Trigonal InGa2Te2 from first principles

InGa2Te2 was built from In3Te2 (R-3m) by replacing 66.7% of the In by Ga in an ordered pattern.

We optimised the atoms and lattice with plane-wave PBEsol, keeping the symmetry. For comparison we relaxed it with the hybrid HSE06 and the machine-learned potential PET-OMat-S.

Computing times, on virtual CPUs of a shared AMD EPYC server
Method | k-points | One run
PBEsol | 11×11×5 | 1.8 min on 1 CPU
r2SCAN | 11×11×5 | 1.8 min on 1 CPU
HSE06 | 9×9×4 | 2.6 min on 6 CPUs
PET-OMat-S | n/a | under 1 s on 1 CPU
One run is the wall time to compute the 5-atom cell from scratch, at fixed geometry with those k-points, plus any analysis of its bands, orbitals and charges, which differs between methods.

HSE06 tends to make a metal's bands too wide and its moments too large, so a GGA is often nearer to measurement. The density of states is a broadened average over interpolated bands, and can be 20% or more from the value at the Fermi level itself.

{"space_group": "R3m (No. 160, hexagonal axes)", "abc_angstrom": [4.13, 4.13, 26.151], "angles": [90, 90, 120], "sites": [["Ga", "3a", 0, 0, 0.9996], ["Ga", "3a", 0, 0, 0.2042], ["In", "3a", 0, 0, 0.8029], ["Te", "3a", 0, 0, 0.397], ["Te", "3a", 0, 0, 0.5962]]}

Property | Method and value
Formation energy (eV/atom) | PBEsol gives −0.191, HSE06 gives −0.224, PET-OMat-S gives −0.210
Volume per atom (Å³) | PBEsol gives 25.75, HSE06 gives 26.96, PET-OMat-S gives 27.91
Bulk modulus (GPa) | PBEsol gives 42, PET-OMat-S gives 31
Density of states at E_F (states/eV per atom) | PBEsol gives 0.32, HSE06 gives 0.27
Shear modulus (GPa) | PBEsol gives 24, PET-OMat-S gives 17
Debye temperature from elasticity (K) | PBEsol gives 214, PET-OMat-S gives 181

It has no band gap in PBEsol, and the states at the Fermi level are mainly Te p and Ga s. It has none in HSE06 either.

At 0 K, PBEsol finds no imaginary vibration at the zone centre.